Monoclinic HfSn2S2Te2Se2 from first principles

HfSn2S2Te2Se2 was built from HfSn2S2Se4 (Cm; itself made from SnSe2 by substitution) by replacing 50% of the Se by Te in an ordered pattern.

Method
VASP relaxed the cell in rev-vdW-DF2, with PBE PAW potentials (S, Se, Sn_d, Te, Hf_pv), a 450 eV cutoff, Gaussian smearing of 0.1 eV. That geometry also served for r2SCAN+D3(BJ) (VASP) and mTASK (VASP).

Computing times, on virtual CPUs of a shared Intel Xeon server
Method | k-points | One run
rev-vdW-DF2 (VASP) | 9×9×4 | 1.7 min on 8 CPUs
r2SCAN+D3(BJ) (VASP) | 9×9×4 | 2.2 min on 8 CPUs
mTASK (VASP) | 9×9×4 | 12 min on 8 CPUs
HSE03 (VASP) | 5×5×2 | 12 min on 16 CPUs
HSE06+D3(BJ) (VASP) | 5×5×2 | 13 min on 16 CPUs
One run is the wall time to compute the 9-atom cell from scratch, at fixed geometry with those k-points, plus any analysis of its bands, orbitals and charges, which differs between methods.

The formation energy's elemental references include the S8 molecule. mTASK is a more strongly nonlocal form of the meta-GGA TASK, made for the gaps of low-dimensional materials. The density of states is a broadened average over interpolated bands, and can be 20% or more from the value at the Fermi level itself.

Structure
data_HfSn2S2Te2Se2
_symmetry_space_group_name_H-M 'Cm'
_symmetry_Int_Tables_number 8
_cell_length_a 14.407
_cell_length_b 3.777
_cell_length_c 9.23
_cell_angle_alpha 90
_cell_angle_beta 103.86
_cell_angle_gamma 90
loop_
_atom_site_label
_atom_site_fract_x
_atom_site_fract_y
_atom_site_fract_z
S1 0.519 0 0.8052
S2 0.8154 0 0.8436
Te1 0.2039 0 0.116
Se1 0.4641 0 0.1924
Se2 0.8625 0 0.4737
Te2 0.1332 0 0.564
Sn1 0.9932 0 0.9957
Sn2 0.6613 0 0.3381
Hf1 0.3474 0 0.6713

Properties
Property | Method and value
Formation energy (eV/atom) | rev-vdW-DF2 gives −0.623
Volume per atom (Å³) | rev-vdW-DF2 gives 27.09
Density of states within 0.4 eV of E_F (states/eV per atom) | rev-vdW-DF2 gives 0.32, r2SCAN+D3(BJ) gives 0.23, mTASK gives 0.17

It has no band gap in rev-vdW-DF2.